Relaxed structures: Nb2AlC

One point defect at a time was put into Nb2AlC: C vacancy; Nb vacancy; C interstitial. The perfect cell has 32 atoms. Its lattice was held, and the atoms relaxed.

A neutral Nb vacancy in Nb2AlC (P63/mmc), 32-atom cell, relaxed in PBE (VASP):
{"group": "P3m1", "cell": {"a": 6.231, "c": 13.934}, "sites": [["Al", "1a", 0, 0, 0.7504], ["Al", "1c", "2/3", "1/3", 0.2478], ["Al", "3d", 0.0052, 0.5026, 0.7508], ["Al", "3d", 0.1601, 0.3202, 0.2476], ["C", "1b", "1/3", "2/3", 0.0019], ["C", "1b", "1/3", "2/3", 0.4998], ["C", "3d", 0.3345, 0.1673, 0.4997], ["C", "3d", 0.3368, 0.1684, 0.0025], ["Nb", "1a", 0, 0, 0.4113], ["Nb", "1c", "2/3", "1/3", 0.5902], ["Nb", "1c", "2/3", "1/3", 0.9069], ["Nb", "3d", 0.0004, 0.5002, 0.4107], ["Nb", "3d", 0.1644, 0.3288, 0.9147], ["Nb", "3d", 0.1666, 0.3331, 0.5888], ["Nb", "3d", 0.5024, 0.0048, 0.0861]]}
